Ge2V2O5 (P-3m1)

The starting structure is that of Ge2Sb2Te5 (P-3m1), with Te replaced by O and Sb replaced by V.

How was it computed?
The geometry is from rev-vdW-DF2 (VASP, 520 eV cutoff) under symmetry constraints.

Computing times, on virtual CPUs of a shared server
Method | k-points | One run
rev-vdW-DF2 (VASP) | 13×13×2 | not given
r2SCAN (GPAW) | 13×13×2 | 6 min on 8 CPUs
HSE06 (VASP) | 7×7×1 | not given
One run is the wall time to compute the 9-atom cell from scratch, at fixed geometry with those k-points, plus any analysis of its bands, orbitals and charges, which differs between methods.

A machine-learned potential finds that this structure, once disturbed, distorts and gains at least 111 meV per atom. The density of states is a broadened average over interpolated bands, and can be 20% or more from the value at the Fermi level itself. The spins were started parallel, and another order may lie lower.

Where are the atoms?
The crystal is trigonal (P-3m1). Its primitive cell in extended XYZ format, in Å:
9
Lattice="2.8816 0 0 -1.4408 2.4955 0 0 0 14.9858" pbc="T T T"
O 0 0 0
O 1.441 0.832 10.808
O 0 1.664 4.178
O 0 1.664 8.776
O 1.441 0.832 6.21
V 0 0 9.747
V 0 0 5.239
Ge 0 1.664 13.402
Ge 1.441 0.832 1.583

What does the calculation predict?
Method | Formation energy (eV/atom) | Spin moment per atom (μB) | Volume per atom (Å³) | Density of states at E_F (states/eV per atom)
rev-vdW-DF2 | −1.728 | 0.26 | 11.97 | 0.45

It has no band gap in rev-vdW-DF2, and the states at the Fermi level are mainly V d. Local-orbital vdW-DF in the program SIESTA disagrees on the volume per atom, giving 12.89 Å³.